Relaxed structures: TaCr2

In TaCr2, every Cr atom was replaced by Ti, Mo or W. Each began in the structure of TaCr2, and the atoms and the lattice relaxed within its symmetry.

TaCr2 (P63/mmc), relaxed in r2SCAN (our DFT code):
{"group": "P6_3/mmc", "cell": {"a": 4.869, "c": 7.993}, "sites": [["Cr", "2a", 0, 0, 0], ["Cr", "6h", 0.1698, 0.3396, 0.75], ["Ta", "4f", "1/3", "2/3", 0.0599]]}

TaCr2 (P63/mmc), relaxed in vdW-DF3-opt1 (Quantum ESPRESSO):
{"group": "P6_3/mmc", "cell": {"a": 4.844, "c": 7.974}, "sites": [["Cr", "2a", 0, 0, 0], ["Cr", "6h", 0.1699, 0.3398, 0.75], ["Ta", "4f", "1/3", "2/3", 0.0599]]}

TaCr2 (P63/mmc), relaxed in HSE06 (our DFT code):
{"group": "P6_3/mmc", "cell": {"a": 4.855, "c": 7.929}, "sites": [["Cr", "2a", 0, 0, 0], ["Cr", "6h", 0.1694, 0.3388, 0.75], ["Ta", "4f", "1/3", "2/3", 0.0586]]}

TaTi2 (P63/mmc), unstable to distortion according to a learned potential, relaxed in PBEsol (our DFT code):
{"group": "P6_3/mmc", "cell": {"a": 5.204, "c": 8.453}, "sites": [["Ta", "4f", "1/3", "2/3", 0.0641], ["Ti", "2a", 0, 0, 0], ["Ti", "6h", 0.1744, 0.3488, 0.75]]}

TaTi2 (P63/mmc), unstable to distortion according to a learned potential, relaxed in vdW-DF3-opt1 (Quantum ESPRESSO):
{"group": "P6_3/mmc", "cell": {"a": 5.201, "c": 8.462}, "sites": [["Ta", "4f", "1/3", "2/3", 0.0643], ["Ti", "2a", 0, 0, 0], ["Ti", "6h", 0.1744, 0.3487, 0.75]]}

TaTi2 (P63/mmc), unstable to distortion according to a learned potential, relaxed in HSE06 (our DFT code):
{"group": "P6_3/mmc", "cell": {"a": 5.296, "c": 8.566}, "sites": [["Ta", "4f", "1/3", "2/3", 0.0595], ["Ti", "2a", 0, 0, 0], ["Ti", "6h", 0.1728, 0.3456, 0.75]]}

TaMo2 (P63/mmc), relaxed in PBEsol (our DFT code):
{"group": "P6_3/mmc", "cell": {"a": 5.23, "c": 8.441}, "sites": [["Mo", "2a", 0, 0, 0], ["Mo", "6h", 0.1707, 0.3414, 0.75], ["Ta", "4f", "1/3", "2/3", 0.0537]]}

TaMo2 (P63/mmc), relaxed in vdW-DF3-opt1 (Quantum ESPRESSO):
{"group": "P6_3/mmc", "cell": {"a": 5.241, "c": 8.451}, "sites": [["Mo", "2a", 0, 0, 0], ["Mo", "6h", 0.1708, 0.3416, 0.75], ["Ta", "4f", "1/3", "2/3", 0.0533]]}

TaMo2 (P63/mmc), relaxed in HSE06 (our DFT code):
{"group": "P6_3/mmc", "cell": {"a": 5.223, "c": 8.549}, "sites": [["Mo", "2a", 0, 0, 0], ["Mo", "6h", 0.1705, 0.341, 0.75], ["Ta", "4f", "1/3", "2/3", 0.0546]]}

TaW2 (P63/mmc), relaxed in r2SCAN (our DFT code):
{"group": "P6_3/mmc", "cell": {"a": 5.282, "c": 8.603}, "sites": [["Ta", "4f", "1/3", "2/3", 0.0568], ["W", "2a", 0, 0, 0], ["W", "6h", 0.1704, 0.3408, 0.75]]}

TaW2 (P63/mmc), relaxed in PBEsol (our DFT code):
{"group": "P6_3/mmc", "cell": {"a": 5.261, "c": 8.545}, "sites": [["Ta", "4f", "1/3", "2/3", 0.0559], ["W", "2a", 0, 0, 0], ["W", "6h", 0.1705, 0.3409, 0.75]]}

TaW2 (P63/mmc), relaxed in vdW-DF3-opt1 (Quantum ESPRESSO):
{"group": "P6_3/mmc", "cell": {"a": 5.273, "c": 8.549}, "sites": [["Ta", "4f", "1/3", "2/3", 0.0554], ["W", "2a", 0, 0, 0], ["W", "6h", 0.1706, 0.3412, 0.75]]}

TaW2 (P63/mmc), relaxed in HSE06 (our DFT code):
{"group": "P6_3/mmc", "cell": {"a": 5.277, "c": 8.594}, "sites": [["Ta", "4f", "1/3", "2/3", 0.0571], ["W", "2a", 0, 0, 0], ["W", "6h", 0.1704, 0.3407, 0.75]]}

TaMo2 (P63/mmc), held on the lattice of TaCr2, relaxed in r2SCAN (our DFT code):
{"group": "P6_3/mmc", "cell": {"a": 4.869, "c": 7.993}, "sites": [["Mo", "2a", 0, 0, 0], ["Mo", "6h", 0.1708, 0.3416, 0.75], ["Ta", "4f", "1/3", "2/3", 0.0541]]}

TaMo2 (P63/mmc), held on the lattice of TaCr2, relaxed in PBEsol (our DFT code):
{"group": "P6_3/mmc", "cell": {"a": 4.84, "c": 7.963}, "sites": [["Mo", "2a", 0, 0, 0], ["Mo", "6h", 0.1708, 0.3415, 0.75], ["Ta", "4f", "1/3", "2/3", 0.0537]]}

TaMo2 (P63/mmc), held on the lattice of TaCr2, relaxed in vdW-DF3-opt1 (Quantum ESPRESSO):
{"group": "P6_3/mmc", "cell": {"a": 4.844, "c": 7.974}, "sites": [["Mo", "2a", 0, 0, 0], ["Mo", "6h", 0.1708, 0.3416, 0.75], ["Ta", "4f", "1/3", "2/3", 0.0536]]}

TaMo2 (P63/mmc), held on the lattice of TaCr2, relaxed in HSE06 (our DFT code):
{"group": "P6_3/mmc", "cell": {"a": 4.855, "c": 7.93}, "sites": [["Mo", "2a", 0, 0, 0], ["Mo", "6h", 0.1708, 0.3417, 0.75], ["Ta", "4f", "1/3", "2/3", 0.0541]]}
